Relaxed structures: InGaS2Se

Films of InGaS2Se with (010) faces were cut to different thicknesses. Each has the bulk's composition, and bare surfaces. Indices refer to the conventional cell of the ordered crystal (Cm). The in-plane lattice was held at the bulk's, and all atoms relaxed.

InGaS2Se (Cm), relaxed in HSE06:
{"group": "Cm", "cell": {"a": 13.173, "b": 3.834, "c": 5.599, "beta": 115.12}, "sites": [["Ga", "2a", 0.1603, 0, 0.1659], ["In", "2a", 0.3385, 0.5, 0.8396], ["S", "2a", 0.1652, 0.5, 0.9253], ["S", "2a", 0.3278, 0, 0.5446], ["Se", "2a", 0.0082, 0, 0.2745]]}

The (010) surface of InGaS2Se (Cm), 3.8 Å film, relaxed in HSE06:
10
Lattice="11.9251 0.0147 0 -0.0024 5.6006 0 0 0 14.8947" pbc="T T F"
Se 5.857 1.512 6.053
S 2.008 1.734 6.488
S 10.051 1.546 6.645
Ga 4.011 2.537 7.007
In 7.882 2.509 7.126
In 1.918 5.302 7.769
Ga 9.972 5.345 7.888
S 4.088 4.339 8.25
S 7.969 4.542 8.407
Se 11.818 4.32 8.841

The (010) surface of InGaS2Se (Cm), 3.8 Å film, relaxed in PBEsol:
10
Lattice="11.7007 -0.0001 0 -0.0092 5.4767 0 0 0 14.8947" pbc="T T F"
Se 5.731 1.414 5.989
S 1.889 1.737 6.538
S 9.95 1.539 6.679
Ga 3.934 2.472 6.986
In 7.732 2.421 7.095
In 1.877 5.16 7.8
Ga 9.78 5.211 7.909
S 4.095 4.278 8.216
S 7.735 4.475 8.357
Se 11.577 4.153 8.906

The (010) surface of InGaS2Se (Cm), 3.8 Å film, relaxed in r2SCAN:
10
Lattice="11.8561 0.002 0 -0.0083 5.5608 0 0 0 14.8947" pbc="T T F"
Se 5.811 1.484 6.027
S 1.974 1.735 6.495
S 10.021 1.529 6.649
Ga 3.986 2.516 6.999
In 7.834 2.473 7.119
In 1.901 5.252 7.775
Ga 9.91 5.297 7.896
S 4.089 4.308 8.246
S 7.898 4.516 8.399
Se 11.735 4.266 8.868

The (010) surface of InGaS2Se (Cm), 5.7 Å film, relaxed in HSE06:
15
Lattice="11.9251 0.0147 0 -0.0024 5.6006 0 0 0 16.7894" pbc="T T F"
Se 5.838 2.53 5.074
S 2.519 1.037 6.238
S 9.643 1.113 6.376
Ga 4.117 2.449 6.647
In 7.856 2.657 6.562
Ga 9.907 0.133 8.395
In 1.779 0.216 8.395
S 4.159 3.851 8.395
Se 11.747 4.244 8.395
S 7.849 4.308 8.395
Ga 4.117 2.449 10.142
In 7.856 2.657 10.228
S 9.643 1.113 10.413
S 2.519 1.037 10.552
Se 5.838 2.53 11.716

The (010) surface of InGaS2Se (Cm), 5.7 Å film, relaxed in PBEsol:
15
Lattice="11.7007 -0.0001 0 -0.0092 5.4767 0 0 0 16.7894" pbc="T T F"
Se 5.725 2.407 5.1
S 2.367 1.06 6.239
S 9.557 1.095 6.38
In 7.74 2.602 6.583
Ga 3.997 2.424 6.658
In 1.789 0.087 8.395
Ga 9.759 0.092 8.395
S 4.071 3.864 8.395
Se 11.509 3.992 8.395
S 7.652 4.278 8.395
Ga 3.997 2.424 10.131
In 7.74 2.602 10.207
S 9.557 1.095 10.409
S 2.367 1.06 10.55
Se 5.725 2.407 11.69

The (010) surface of InGaS2Se (Cm), 5.7 Å film, relaxed in r2SCAN:
15
Lattice="11.8561 0.002 0 -0.0083 5.5608 0 0 0 16.7894" pbc="T T F"
Se 5.799 2.451 5.109
S 2.445 1.075 6.239
S 9.643 1.105 6.383
In 7.834 2.629 6.575
Ga 4.064 2.451 6.659
In 1.79 0.148 8.395
Ga 9.877 0.102 8.395
S 4.104 3.88 8.395
Se 11.67 4.132 8.395
S 7.789 4.305 8.395
Ga 4.064 2.451 10.131
In 7.834 2.629 10.215
S 9.643 1.105 10.406
S 2.445 1.075 10.55
Se 5.799 2.451 11.681

The (010) surface of InGaS2Se (Cm), 7.6 Å film, relaxed in HSE06:
20
Lattice="11.9251 0.0147 0 -0.0024 5.6006 0 0 0 18.6841" pbc="T T F"
Se 6.094 2.095 5.431
S 2.207 1.369 5.72
Ga 4.017 2.463 6.327
S 9.697 1.347 7.002
In 7.508 2.273 7.543
In 1.959 0.102 7.757
S 3.984 4.107 7.904
Ga 9.994 0.074 8.767
Se 0.093 4.289 8.897
S 8.099 4.35 8.916
S 2.137 1.543 9.768
Se 6.057 1.496 9.787
Ga 4.031 2.866 9.917
S 9.948 1.314 10.78
In 7.921 2.91 10.927
In 1.544 5.066 11.142
S 3.734 4.14 11.682
Ga 9.978 5.271 12.357
S 8.168 4.176 12.964
Se 0.13 4.888 13.253

The (010) surface of InGaS2Se (Cm), 7.6 Å film, relaxed in PBEsol:
20
Lattice="11.7007 -0.0001 0 -0.0092 5.4767 0 0 0 18.6841" pbc="T T F"
Se 5.961 1.905 5.456
S 2.047 1.411 5.759
Ga 3.916 2.404 6.353
S 9.605 1.368 7.015
In 7.373 2.189 7.556
In 1.915 0.09 7.775
S 3.989 4.069 7.907
Ga 9.839 0.07 8.772
Se 0.082 4.099 8.909
S 7.888 4.301 8.905
Se 5.937 1.36 9.775
S 2.043 1.563 9.779
Ga 3.985 2.809 9.912
S 9.844 1.33 10.777
In 7.761 2.828 10.909
In 1.518 4.927 11.128
S 3.75 4.106 11.669
Ga 9.762 5.143 12.331
S 7.893 4.15 12.925
Se 0.106 4.644 13.228

The (010) surface of InGaS2Se (Cm), 7.6 Å film, relaxed in r2SCAN:
20
Lattice="11.8561 0.002 0 -0.0083 5.5608 0 0 0 18.6841" pbc="T T F"
Se 6.033 1.978 5.457
S 2.137 1.419 5.741
Ga 3.98 2.449 6.347
S 9.688 1.348 7.002
In 7.473 2.229 7.546
In 1.94 0.103 7.759
S 3.994 4.103 7.907
Ga 9.955 0.069 8.764
Se 0.081 4.223 8.889
S 8.039 4.331 8.903
Se 6.013 1.444 9.795
S 2.115 1.55 9.782
Ga 4.023 2.848 9.92
S 9.926 1.324 10.777
In 7.864 2.885 10.925
In 1.541 5.009 11.138
S 3.756 4.127 11.682
Ga 9.904 5.231 12.337
S 8.061 4.2 12.943
Se 0.1 4.757 13.227
